Relaxed structures: Ni2GeSi

In Ni2GeSi, every Ni atom was replaced by Co, Pd or Pt. Each began in the structure of Ni2GeSi, and the atoms and the lattice relaxed within its symmetry.

Co2GeSi (P21/m), spin-polarized, relaxed in PBEsol (GPAW):
{"group": "P2_1/m", "cell": {"a": 5.337, "b": 3.002, "c": 6.027, "beta": 90.18}, "sites": [["Co", "2e", 0.001, 0.75, 0.2083], ["Co", "2e", 0.4935, 0.25, 0.6891], ["Ge", "2e", 0.3043, 0.25, 0.0644], ["Si", "2e", 0.1883, 0.75, 0.5608]]}

Pd2GeSi (P21/m), held on the lattice of Ni2GeSi, relaxed in PBEsol (GPAW):
{"group": "P2_1/m", "cell": {"a": 5.233, "b": 3.375, "c": 5.668, "beta": 90.08}, "sites": [["Ge", "2e", 0.331, 0.75, 0.9139], ["Pd", "2e", 0.0117, 0.25, 0.8117], ["Pd", "2e", 0.4815, 0.75, 0.3244], ["Si", "2e", 0.1678, 0.25, 0.4198]]}
